Monoclinic Ni2CdZnO4 from first principles

Ni2CdZnO4 was modelled from Mg2CdZnO4 (Cm; itself made from ZnO by substitution) by replacing Mg by Ni.

How was it computed?
The DFT code relaxed the cell in PBE, with the DFT code's soft PAW datasets, plane waves to 420 eV, Gaussian smearing of 0.1 eV. A copy was also relaxed with the machine-learned potential MACE-MPA-0.

Computing times, on virtual CPUs of a shared Intel Xeon (Granite Rapids) server
Method | k-points | One run
PBE | 12×12×8 | 2.3 min on 8 CPUs
MACE-MPA-0 | n/a | under 1 s on 1 CPU
One run is the wall time to compute the 8-atom cell from scratch, at fixed geometry with those k-points, plus any analysis of its bands, orbitals and charges, which differs between methods.

The cell's proportions changed by 29% as it relaxed. The density of states is a broadened average over interpolated bands, and can be 20% or more from the value at the Fermi level itself. PBE often misses the gap of magnetic compounds like this one. Bulk Ni2CdZnO4 was computed with parallel spins. At its relaxed geometry under PBE, the lower of two antiparallel starts ends about 45 meV per magnetic atom lower, so the moment, gap and stability given are not the ground state's.

What does the calculation predict?
Property | PBE | MACE-MPA-0
Formation energy (eV/atom) | −0.768 | n/a
Spin moment per atom (μB) | 0.50 | n/a
Volume per atom (Å³) | 12.62 | 12.82
Bulk modulus (GPa) | n/a | 118
Density of states at E_F (states/eV per atom) | 0.20 | n/a

It has no band gap in PBE, and the states at the Fermi level are mainly Ni d and O p.

What is known of its stability?
At 0 K, MACE-MPA-0 finds no imaginary vibration in a supercell of 64 atoms.

Where are the atoms?
The crystal is monoclinic (Cm). Its primitive cell in fractional coordinates:
a, b, c = 6.005, 6.005, 6.55 Å; α, β, γ = 124.39°, 124.39°, 31.9°
O 0.9885 0.9885 0.3211
O 0.2399 0.2399 0.9346
O 0.4151 0.4151 0.7686
O 0.685 0.685 0.3189
Ni 0.2081 0.2081 0.5218
Ni 0.4665 0.4665 0.1084
Zn 0.7597 0.7597 0.1175
Cd 0.9978 0.9978 0.6696